Relaxed structures: PdNiGaAs

In PdNiGaAs, one Pd atom in 8 was replaced by Ag or Pt. All runs used one cell of 32 atoms, in which the atoms and the lattice relaxed.

Ag substituting for Pd in PdNiGaAs (Pmn21), 1 in 8, relaxed in r2SCAN:
32
Lattice="0 5.6774 6.082 0 -5.6888 6.0928 6.955 -5.6831 0.0054" pbc="T T T"
As 3.488 -3.317 0.514
Pd 1.793 -1.47 1.155
Ni 5.215 -4.173 1.91
Ga 0 -0.264 2.346
As 1.725 -2.366 3.558
As 5.176 -2.336 3.559
Pd 3.492 -4.211 4.221
Ag 0 1.402 4.165
Ni 0 4.126 4.944
Ni 3.508 -7.207 4.969
Ni 0 -1.513 4.965
Ni 3.447 -1.524 4.963
Ga 1.744 -5.466 5.511
Ga 5.211 0.217 5.506
Ga 5.172 -5.441 5.621
Ga 1.783 0.242 5.616
As 0 -3.324 6.609
As 3.467 -3.323 6.601
As 0 2.395 6.631
Pd 5.162 -1.476 7.243
Pd 5.225 -7.177 7.28
Pd 1.73 -1.493 7.275
Ni 1.74 -4.178 7.997
Ni 5.212 -4.157 8.012
Ni 1.743 1.526 8.007
Ga 3.488 -5.925 8.6
Ga 0 -0.233 8.578
Ga 3.467 -0.242 8.595
As 5.23 -2.371 9.646
As 1.779 -2.342 9.646
Pd 3.463 -4.217 10.308
Pd 0 1.458 10.309

Ag substituting for Pd in PdNiGaAs (Pmn21), 1 in 8, relaxed in PBEsol:
32
Lattice="0 5.6567 6.027 0 -5.6667 6.0364 6.9044 -5.6617 0.0047" pbc="T T T"
As 3.465 -3.314 0.513
Pd 1.781 -1.488 1.128
Ni 5.18 -4.171 1.906
Ga 0 -0.28 2.337
As 1.714 -2.349 3.528
As 5.139 -2.32 3.53
Ag 0 1.424 4.114
Pd 3.466 -4.172 4.166
Ni 3.483 -7.164 4.935
Ni 0 -1.49 4.932
Ni 3.421 -1.502 4.93
Ni 0 4.123 4.914
Ga 1.729 -5.434 5.46
Ga 5.176 0.228 5.455
Ga 5.142 -5.41 5.563
Ga 1.763 0.252 5.558
As 0 -3.317 6.547
As 3.44 -3.319 6.545
As 0 2.38 6.579
Pd 5.184 -7.172 7.195
Pd 1.72 -1.51 7.191
Pd 5.123 -1.493 7.16
Ni 1.724 -4.176 7.938
Ni 1.732 1.506 7.949
Ni 5.172 -4.156 7.953
Ga 3.46 -5.909 8.518
Ga 0 -0.244 8.496
Ga 3.444 -0.248 8.514
As 5.191 -2.354 9.56
As 1.765 -2.325 9.562
Pd 3.438 -4.177 10.198
Pd 0 1.479 10.195

Pt substituting for Pd in PdNiGaAs (Pmn21), 1 in 8, relaxed in r2SCAN:
32
Lattice="0 5.6417 6.0584 0 -5.6381 6.055 6.9932 -5.6399 -0.0017" pbc="T T T"
As 3.499 -3.29 0.518
Pd 1.752 -1.459 1.166
Ni 5.243 -4.128 1.906
Ga 0 -0.236 2.451
As 5.25 -2.367 3.546
As 1.746 -2.341 3.546
Pd 3.449 -4.181 4.189
Pt 0 1.429 4.213
Ni 3.49 -7.144 4.929
Ni 0 -1.489 4.933
Ni 3.503 -1.504 4.931
Ni 0 4.128 4.936
Ga 1.726 -5.401 5.504
Ga 5.207 -5.392 5.493
Ga 1.786 0.248 5.495
Ga 5.267 0.239 5.506
As 0 -3.269 6.563
As 3.494 -3.288 6.575
As 0 2.35 6.583
Pd 5.244 -7.087 7.218
Pd 5.241 -1.457 7.222
Pd 1.75 -1.447 7.22
Ni 1.75 -4.126 7.962
Ni 5.25 -4.138 7.953
Ni 1.743 1.502 7.955
Ga 3.497 -5.874 8.525
Ga 0 -0.247 8.537
Ga 3.497 -0.234 8.527
As 1.744 -2.365 9.603
As 5.247 -2.34 9.603
Pd 3.545 -4.179 10.246
Pd 0 1.47 10.24

Pt substituting for Pd in PdNiGaAs (Pmn21), 1 in 8, relaxed in PBEsol:
32
Lattice="0 5.6273 6.0026 0 -5.6245 5.9999 6.9399 -5.6259 -0.0013" pbc="T T T"
As 3.475 -3.29 0.517
Pd 1.742 -1.481 1.136
Ni 5.205 -4.133 1.901
Ga 0 -0.251 2.421
As 5.207 -2.351 3.518
As 1.732 -2.328 3.516
Pd 3.428 -4.145 4.134
Pt 0 1.445 4.154
Ni 3.465 -7.113 4.898
Ni 0 -1.467 4.899
Ni 3.475 -1.487 4.899
Ni 0 4.131 4.904
Ga 5.168 -5.369 5.449
Ga 1.715 -5.377 5.452
Ga 5.225 0.249 5.454
Ga 1.772 0.257 5.45
As 0 -3.268 6.507
As 3.465 -3.288 6.519
As 0 2.337 6.528
Pd 5.204 -7.095 7.138
Pd 1.736 -1.469 7.139
Pd 5.197 -1.479 7.137
Ni 1.735 -4.132 7.903
Ni 5.209 -4.142 7.894
Ni 1.731 1.484 7.895
Ga 3.469 -5.871 8.449
Ga 0 -0.256 8.46
Ga 3.471 -0.245 8.45
As 1.733 -2.35 9.519
As 5.208 -2.327 9.518
Pd 3.512 -4.144 10.136
Pd 0 1.492 10.13
